Relaxed structures: V2AlC

One point defect at a time was put into V2AlC: C vacancy; V vacancy. The perfect cell has 32 atoms. Its lattice was held, and the atoms relaxed.

A neutral C vacancy in V2AlC (P63/mmc), 32-atom cell, relaxed in r2SCAN (VASP):
{"group": "P-3m1", "cell": {"a": 5.774, "c": 13.119}, "sites": [["Al", "2d", "1/3", "2/3", 0.7513], ["Al", "6i", 0.1667, 0.3333, 0.2501], ["C", "1b", 0, 0, 0.5], ["C", "3e", 0, 0.5, 0], ["C", "3f", 0, 0.5, 0.5], ["V", "2d", "1/3", "2/3", 0.0847], ["V", "2d", "1/3", "2/3", 0.4145], ["V", "6i", 0.1663, 0.3326, 0.9138], ["V", "6i", 0.1668, 0.3335, 0.586]]}

A neutral C vacancy in V2AlC (P63/mmc), 32-atom cell, relaxed in PBEsol (VASP):
{"group": "P-3m1", "cell": {"a": 5.762, "c": 13.03}, "sites": [["Al", "2d", "1/3", "2/3", 0.7514], ["Al", "6i", 0.1665, 0.333, 0.2501], ["C", "1b", 0, 0, 0.5], ["C", "3e", 0, 0.5, 0], ["C", "3f", 0, 0.5, 0.5], ["V", "2d", "1/3", "2/3", 0.0841], ["V", "2d", "1/3", "2/3", 0.4154], ["V", "6i", 0.1662, 0.3324, 0.9145], ["V", "6i", 0.1667, 0.3335, 0.5852]]}
